Relaxed structures: Hf3Zr2C5

Films of Hf3Zr2C5 with (110) faces were cut to different thicknesses. Each has the bulk's composition, and bare surfaces. Indices refer to the conventional cell of the ordered crystal (I4/mmm). On the cubic axes of the simpler crystal in which Zr and Hf aren't told apart, (110) is of the type {100}. The in-plane lattice was held at the bulk's, and all atoms relaxed.

The (110) surface of Hf3Zr2C5 (I4/mmm), 4.6 Å film, relaxed in r2SCAN:
20
Lattice="11.9004 -0.0001 0 -0.9162 4.5791 0 0 0 15.3163" pbc="T T F"
Zr 2.294 0.459 6.536
Zr 8.69 4.12 6.536
C 0 0 6.556
C 4.593 0.919 6.552
Hf 6.86 1.373 6.575
C 9.15 1.831 6.552
Hf -0.458 2.29 6.583
C 1.835 2.748 6.552
Hf 4.124 3.206 6.575
C 6.391 3.66 6.552
Hf 0 0 8.733
Hf 4.582 0.917 8.741
Hf 6.402 3.662 8.741
C 2.293 0.459 8.764
C 6.849 1.37 8.764
Zr 9.148 1.83 8.781
C -0.458 2.29 8.76
Zr 1.836 2.749 8.781
C 4.135 3.209 8.764
C 8.691 4.12 8.764

The (110) surface of Hf3Zr2C5 (I4/mmm), 4.6 Å film, relaxed in PBEsol:
20
Lattice="11.8061 0 0 -0.9089 4.5426 0 0 0 15.3163" pbc="T T F"
Zr 2.275 0.455 6.543
C 4.554 0.911 6.55
C 6.343 3.631 6.55
Zr 8.622 4.087 6.543
C 0 0 6.553
Hf 6.807 1.362 6.579
C 9.077 1.816 6.553
Hf -0.454 2.271 6.586
C 1.82 2.726 6.553
Hf 4.09 3.181 6.579
Hf 0 0 8.731
Hf 4.545 0.909 8.738
Hf 6.353 3.633 8.738
C 2.274 0.455 8.763
C 6.797 1.36 8.766
Zr 9.076 1.816 8.774
C -0.454 2.271 8.763
Zr 1.821 2.727 8.774
C 4.1 3.183 8.766
C 8.623 4.088 8.763

The (110) surface of Hf3Zr2C5 (I4/mmm), 6.9 Å film, relaxed in r2SCAN:
30
Lattice="11.9004 -0.0001 0 -0.9162 4.5791 0 0 0 17.6327" pbc="T T F"
C 0 0 6.524
Zr 2.293 0.459 6.544
C 4.597 0.92 6.526
C 9.151 1.831 6.502
C 1.833 2.748 6.502
C 6.388 3.659 6.526
Zr 8.692 4.12 6.544
Hf 6.855 1.372 6.588
Hf -0.458 2.29 6.587
Hf 4.13 3.207 6.588
Hf 0 0 8.816
C 2.292 0.459 8.816
Hf 4.572 0.915 8.816
C 6.854 1.371 8.816
Zr 9.148 1.83 8.816
C -0.458 2.29 8.816
Zr 1.836 2.749 8.816
C 4.13 3.208 8.816
Hf 6.412 3.664 8.816
C 8.692 4.12 8.816
Hf 6.855 1.372 11.044
Hf -0.458 2.29 11.045
Hf 4.13 3.207 11.044
C 0 0 11.109
Zr 2.293 0.459 11.089
C 4.597 0.92 11.106
C 9.151 1.831 11.13
C 1.833 2.748 11.13
C 6.388 3.659 11.106
Zr 8.692 4.12 11.089

The (110) surface of Hf3Zr2C5 (I4/mmm), 6.9 Å film, relaxed in PBEsol:
30
Lattice="11.8061 0 0 -0.9089 4.5426 0 0 0 17.6327" pbc="T T F"
C 0 0 6.525
C 4.557 0.912 6.526
C 9.078 1.816 6.506
C 1.819 2.726 6.506
C 6.34 3.631 6.526
Zr 2.274 0.455 6.563
Hf 6.803 1.361 6.602
Hf -0.454 2.271 6.601
Hf 4.094 3.181 6.602
Zr 8.623 4.088 6.563
Hf 0 0 8.816
C 2.273 0.455 8.816
Hf 4.537 0.908 8.816
C 6.801 1.361 8.816
Zr 9.076 1.816 8.816
C -0.454 2.271 8.816
Zr 1.821 2.727 8.816
C 4.096 3.182 8.816
Hf 6.361 3.635 8.816
C 8.624 4.088 8.816
Hf 6.803 1.361 11.031
Hf -0.454 2.271 11.032
Hf 4.094 3.181 11.031
C 0 0 11.108
Zr 2.274 0.455 11.07
C 4.557 0.912 11.107
C 9.078 1.816 11.127
C 1.819 2.726 11.127
C 6.34 3.631 11.107
Zr 8.623 4.088 11.07

The (110) surface of Hf3Zr2C5 (I4/mmm), 9.3 Å film, relaxed in r2SCAN:
40
Lattice="11.9004 -0.0001 0 -0.9162 4.5791 0 0 0 19.949" pbc="T T F"
C 0 0 6.502
Zr 2.295 0.459 6.526
C 4.596 0.92 6.505
C 9.149 1.831 6.474
C 1.835 2.748 6.474
C 6.388 3.659 6.505
Zr 8.689 4.12 6.526
Hf 6.854 1.371 6.581
Hf -0.458 2.29 6.578
Hf 4.13 3.208 6.581
Hf 0 0 8.817
C 2.291 0.458 8.792
Hf 4.578 0.916 8.827
C 6.853 1.371 8.807
Zr 9.15 1.831 8.821
C -0.458 2.29 8.801
Zr 1.834 2.748 8.821
C 4.132 3.208 8.807
Hf 6.407 3.663 8.827
C 8.693 4.121 8.792
C 0 0 11.148
Zr 2.292 0.459 11.128
C 4.59 0.918 11.142
Hf 6.865 1.374 11.122
Hf -0.458 2.29 11.132
Hf 4.12 3.205 11.122
C 6.394 3.661 11.142
Zr 8.692 4.12 11.128
C 9.151 1.831 11.157
C 1.833 2.748 11.157
Hf 0 0 13.371
Hf 4.588 0.918 13.368
C 6.846 1.37 13.444
Zr 9.147 1.83 13.423
C -0.458 2.29 13.447
Zr 1.837 2.749 13.423
C 4.138 3.209 13.444
Hf 6.396 3.661 13.368
C 2.293 0.459 13.475
C 8.691 4.12 13.475

The (110) surface of Hf3Zr2C5 (I4/mmm), 9.3 Å film, relaxed in PBEsol:
40
Lattice="11.8061 0 0 -0.9089 4.5426 0 0 0 19.949" pbc="T T F"
C 0 0 6.511
C 4.558 0.912 6.514
C 9.078 1.816 6.487
C 1.82 2.726 6.487
C 6.34 3.631 6.514
Zr 2.276 0.455 6.558
Hf 6.803 1.361 6.606
Hf -0.454 2.271 6.604
Hf 4.094 3.181 6.606
Zr 8.621 4.087 6.558
Hf 0 0 8.83
C 2.273 0.455 8.803
Hf 4.541 0.909 8.838
C 6.8 1.361 8.818
Zr 9.078 1.816 8.833
C -0.454 2.271 8.814
Zr 1.819 2.726 8.833
C 4.097 3.182 8.818
Hf 6.356 3.634 8.838
C 8.625 4.088 8.803
C 0 0 11.135
Zr 2.274 0.455 11.116
C 4.552 0.911 11.131
Hf 6.811 1.363 11.111
C 9.079 1.817 11.146
Hf -0.454 2.271 11.119
C 1.818 2.726 11.146
Hf 4.086 3.18 11.111
C 6.345 3.632 11.131
Zr 8.623 4.088 11.116
Hf 0 0 13.345
Hf 4.549 0.91 13.343
Hf 6.348 3.632 13.343
C 6.794 1.359 13.435
Zr 9.076 1.816 13.391
C -0.454 2.271 13.438
Zr 1.822 2.727 13.391
C 4.103 3.183 13.435
C 2.274 0.455 13.462
C 8.623 4.088 13.462
